Magnetic moments of CoGa2O4 (Fd-3m)

The starting structure is Materials Project mp-765466.

VASP relaxed the atoms and the lattice in PBE+U, with PBE PAW potentials (O, Co, Ga_d), a 520 eV cutoff, Gaussian smearing of 0.05 eV, U = 3.32 eV on Co d and 5×5×5 k-points along the computed cell's own vectors. r2SCAN was run once at that geometry, with no U, from the same starting spins. The spins are collinear and spin–orbit coupling is left out, so no moment has an orbital part. An atom's moment is the part within a sphere round it, so the atoms' moments needn't add up to the cell's. In a test, such moments on V to Ni lay typically 0.2 to 0.4 μB from measured ordered moments. In a test, a search of spin orders like the one below ended with antiparallel spins for three in four known antiferromagnets, and with parallel ones for seven in eight ferromagnets.

Computing times, on virtual CPUs of a shared server
Method | k-points | Work | Runs | Total CPU time
PBE+U (VASP) | 5×5×5 | 1 cell of 14 atoms, relaxed | 6 | 93 min
r2SCAN (VASP) | 5×5×5 | 1 cell of 14 atoms, fixed geometry | 1 | 6.5 min
A total includes any relaxation, mostly from another method's geometry, and further runs for band edges, spin states, other properties or references, whose cells and meshes can differ.

The PBE+U formation energy is against the pure elements, each relaxed by the same method but with no U on Co. It includes the fitted corrections of Wang et al. (2021) that the Materials Project uses: −0.687 eV for each O and −1.638 eV for each Co. In a test on known compounds, such values lay typically 0.05 eV per atom from measured enthalpies, and over 0.18 in one case of ten. It doesn't show whether the crystal is stable against other compounds.

Net spin moment of the 14-atom cell: PBE+U gives 0.00 μB, r2SCAN gives 0.00 μB
Formation energy: PBE+U gives −2.019 eV/atom
Volume: PBE+U gives 10.82 Å³ per atom

In PBE+U the state given has antiparallel spins that cancel, and a gap at the computed k-points. Its spins started with sizes of 4 μB on Co. The crystal was first relaxed from a start with parallel spins, and two other patterns of signs were then tried at that geometry. The lower lay 7 meV per atom of Co below the first state, so it was relaxed in its turn and is the one given. The first had parallel spins, with a net moment of 6.00 μB for this cell. So small a difference leaves the true order open. The relaxation kept the symmetry of the atoms and their starting spins. Any distortions of under 0.02 Å were then averaged out.

The crystal is cubic (Fd-3m). Its 14-atom cell in fractional coordinates:
a, b, c = 5.983, 5.983, 5.983 Å; α, β, γ = 60°, 60°, 60°
O 0.3636 0.9093 0.3636
O 0.8864 0.8864 0.8864
O 0.3407 0.8864 0.8864
O 0.8864 0.8864 0.3407
O 0.3636 0.3636 0.9093
O 0.9093 0.3636 0.3636
O 0.8864 0.3407 0.8864
O 0.3636 0.3636 0.3636
Co 0.75 0.75 0.75
Co 0.5 0.5 0.5
Ga 0.625 0.125 0.125
Ga 0.125 0.125 0.125
Ga 0.125 0.625 0.125
Ga 0.125 0.125 0.625

Spin moments in μB, in the same order of atoms:
PBE+U: −0.04 0.04 0.04 0.04 −0.04 −0.04 0.04 −0.04 2.71 −2.71 0.00 0.00 0.00 0.00
r2SCAN: −0.05 0.05 0.05 0.05 −0.05 −0.05 0.05 −0.05 2.66 −2.66 0.00 0.00 0.00 0.00

The measured lattice constant a is 8.32654 Å (Naka et al., 2021; one of 2 reports), while PBE+U gives 8.462 Å.